Relaxed structures: In3GaTe2Se2

In In3GaTe2Se2, one Te atom in 8 (site 1 of 2) was replaced by Sb or Bi. All runs used one cell of 32 atoms, in which the atoms and the lattice relaxed.

In3GaTe2Se2 (P3m1), relaxed in r2SCAN+D3(BJ) (VASP):
{"group": "P3m1", "cell": {"a": 4.108, "c": 17.213}, "sites": [["Ga", "1a", 0, 0, 0.8338], ["In", "1a", 0, 0, 0.6821], ["In", "1c", "2/3", "1/3", 0.172], ["In", "1c", "2/3", "1/3", 0.3335], ["Se", "1a", 0, 0, 0.4046], ["Se", "1c", "2/3", "1/3", 0.8923], ["Te", "1a", 0, 0, 0.0857], ["Te", "1c", "2/3", "1/3", 0.5961]]}

In3GaTe2Se2 (P3m1), relaxed in rev-vdW-DF2 (VASP):
{"group": "P3m1", "cell": {"a": 4.146, "c": 17.094}, "sites": [["Ga", "1a", 0, 0, 0.8351], ["In", "1a", 0, 0, 0.6807], ["In", "1c", "2/3", "1/3", 0.1708], ["In", "1c", "2/3", "1/3", 0.3346], ["Se", "1a", 0, 0, 0.4075], ["Se", "1c", "2/3", "1/3", 0.8952], ["Te", "1a", 0, 0, 0.083], ["Te", "1c", "2/3", "1/3", 0.5931]]}

Sb substituting for Te (site 1 of 2) in In3GaTe2Se2 (P3m1), 1 in 8, relaxed in r2SCAN+D3(BJ) (VASP):
{"group": "P3m1", "cell": {"a": 8.169, "c": 17.272}, "sites": [["Ga", "1c", "2/3", "1/3", 0.8345], ["Ga", "3d", 0.1661, 0.3322, 0.8344], ["In", "1a", 0, 0, 0.1719], ["In", "1a", 0, 0, 0.3328], ["In", "1c", "2/3", "1/3", 0.6831], ["In", "3d", 0.1577, 0.3155, 0.6832], ["In", "3d", 0.5002, 0.0004, 0.1718], ["In", "3d", 0.5002, 0.0005, 0.3326], ["Sb", "1a", 0, 0, 0.5841], ["Se", "1a", 0, 0, 0.8952], ["Se", "1c", "2/3", "1/3", 0.4045], ["Se", "3d", 0.1668, 0.3337, 0.4041], ["Se", "3d", 0.5003, 0.0006, 0.8934], ["Te", "1c", "2/3", "1/3", 0.0849], ["Te", "3d", 0.0031, 0.5015, 0.5982], ["Te", "3d", 0.1667, 0.3334, 0.0853]]}

Sb substituting for Te (site 1 of 2) in In3GaTe2Se2 (P3m1), 1 in 8, relaxed in rev-vdW-DF2 (VASP):
{"group": "P3m1", "cell": {"a": 8.294, "c": 16.997}, "sites": [["Ga", "1c", "2/3", "1/3", 0.8355], ["Ga", "3d", 0.1661, 0.3322, 0.8356], ["In", "1a", 0, 0, 0.1697], ["In", "1a", 0, 0, 0.3345], ["In", "1c", "2/3", "1/3", 0.6797], ["In", "3d", 0.1567, 0.3134, 0.6798], ["In", "3d", 0.5, 0.0001, 0.1704], ["In", "3d", 0.5001, 0.0003, 0.3356], ["Sb", "1a", 0, 0, 0.5817], ["Se", "1a", 0, 0, 0.8979], ["Se", "1c", "2/3", "1/3", 0.4087], ["Se", "3d", 0.1663, 0.3325, 0.4083], ["Se", "3d", 0.5004, 0.0008, 0.896], ["Te", "1c", "2/3", "1/3", 0.082], ["Te", "3d", 0.0045, 0.5022, 0.5958], ["Te", "3d", 0.1669, 0.3338, 0.082]]}

Bi substituting for Te (site 1 of 2) in In3GaTe2Se2 (P3m1), 1 in 8, spin-polarized, relaxed in r2SCAN+D3(BJ) (VASP):
{"group": "P3m1", "cell": {"a": 8.159, "c": 17.386}, "sites": [["Bi", "1a", 0, 0, 0.5775], ["Ga", "1c", "2/3", "1/3", 0.8345], ["Ga", "3d", 0.1657, 0.3315, 0.8351], ["In", "1a", 0, 0, 0.1713], ["In", "1a", 0, 0, 0.3309], ["In", "1c", "2/3", "1/3", 0.6841], ["In", "3d", 0.1575, 0.3149, 0.6849], ["In", "3d", 0.5003, 0.0006, 0.1721], ["In", "3d", 0.5007, 0.0013, 0.3319], ["Se", "1a", 0, 0, 0.8959], ["Se", "1c", "2/3", "1/3", 0.4042], ["Se", "3d", 0.1666, 0.3332, 0.4029], ["Se", "3d", 0.5003, 0.0007, 0.8932], ["Te", "1c", "2/3", "1/3", 0.0855], ["Te", "3d", 0.0034, 0.5017, 0.5996], ["Te", "3d", 0.167, 0.334, 0.0858]]}

Bi substituting for Te (site 1 of 2) in In3GaTe2Se2 (P3m1), 1 in 8, spin-polarized, relaxed in rev-vdW-DF2 (VASP):
{"group": "P3m1", "cell": {"a": 8.235, "c": 17.27}, "sites": [["Bi", "1a", 0, 0, 0.5734], ["Ga", "1c", "2/3", "1/3", 0.8355], ["Ga", "3d", 0.1659, 0.3317, 0.8363], ["In", "1a", 0, 0, 0.1696], ["In", "1a", 0, 0, 0.3315], ["In", "1c", "2/3", "1/3", 0.6825], ["In", "3d", 0.1566, 0.3132, 0.6835], ["In", "3d", 0.5003, 0.0007, 0.1711], ["In", "3d", 0.5008, 0.0016, 0.3333], ["Se", "1a", 0, 0, 0.8986], ["Se", "1c", "2/3", "1/3", 0.4076], ["Se", "3d", 0.1663, 0.3326, 0.4059], ["Se", "3d", 0.5004, 0.0008, 0.896], ["Te", "1c", "2/3", "1/3", 0.0828], ["Te", "3d", 0.004, 0.502, 0.5968], ["Te", "3d", 0.1673, 0.3346, 0.0831]]}
